Computed properties of SnGe12Si3 (P3m1)

The starting structure is that of Ge (P6_3/mmc), with 1/16 of the Ge replaced by Sn and 3/16 of the Ge replaced by Si in one ordered arrangement.

The geometry is from r2SCAN (our DFT code, 500 eV cutoff) under symmetry constraints. Single-point runs followed with the hybrid HSE06 (VASP). Values from PBEsol (our DFT code) follow a separate relaxation.

Computing times, on virtual CPUs of a shared AMD EPYC server
Method | k-points | One run
r2SCAN (our DFT code) | 8×8×1 | 71 s on 1 CPU
PBEsol (our DFT code) | 8×8×1 | 46 s on 1 CPU
r2SCAN+SOC (our DFT code) | 8×8×1 | 2.4 min on 4 CPUs
TM (VASP) | 8×8×1 | not given
HISS (our DFT code) | 4×4×1 | 83 s on 2 CPUs
HSE06 (VASP) | 4×4×1 | not given
One run is the wall time to compute the 16-atom cell from scratch, at fixed geometry with those k-points, plus any analysis of its bands, orbitals and charges, which differs between methods. Semilocal runs correct the energies, forces and stresses of HISS (our DFT code) for a coarse k-mesh, and a single run's time leaves them out.

The crystal is trigonal (P3m1). Its primitive cell in fractional coordinates:
a, b, c = 4.009, 4.009, 26.365 Å; α, β, γ = 90°, 90°, 120°
Si 0 0 0.2903
Si 0 0 0.0454
Si 0.6667 0.3333 0.925
Ge 0 0 0.1995
Ge 0.3333 0.6667 0.1682
Ge 0.6667 0.3333 0.3193
Ge 0.6667 0.3333 0.4126
Ge 0.3333 0.6667 0.0743
Ge 0 0 0.7089
Ge 0 0 0.8018
Ge 0 0 0.9543
Ge 0 0 0.5526
Ge 0.3333 0.6667 0.6779
Ge 0.6667 0.3333 0.8331
Ge 0.3333 0.6667 0.5839
Sn 0 0 0.4527

At 0 K, r2SCAN finds no imaginary vibration at the zone centre. In r2SCAN it is unstable against its elements.

Band gap (eV): r2SCAN gives 0.00, HSE06 gives 0.19, PBEsol gives 0.00
Formation energy (eV/atom): r2SCAN gives 0.042, PBEsol gives 0.038
Volume per atom (Å³): r2SCAN gives 22.93, PBEsol gives 22.87
Bulk modulus (GPa): PBEsol gives 69

It has no band gap in r2SCAN. The hybrid HISS in our DFT code disagrees on the band gap, giving 0.55 eV.